Relaxed structures: NiAl

Films of NiAl with (110) faces were cut to different thicknesses. Each has the bulk's composition, and bare surfaces. The in-plane lattice was held at the bulk's, and all atoms relaxed.

The (110) surface of NiAl (Pm-3m), 12.1 Å film, relaxed in PBEsol (VASP):
12
Lattice="2.8619 0 0 0 4.0473 0 0 0 23.1182" pbc="T T F"
Al 0 2.024 6.412
Ni 1.431 0 6.607
Al 0 0 8.521
Ni 1.431 2.024 8.533
Ni 1.431 0 10.535
Al 0 2.024 10.553
Al 0 0 12.566
Ni 1.431 2.024 12.583
Ni 1.431 0 14.585
Al 0 2.024 14.597
Ni 1.431 2.024 16.511
Al 0 0 16.707
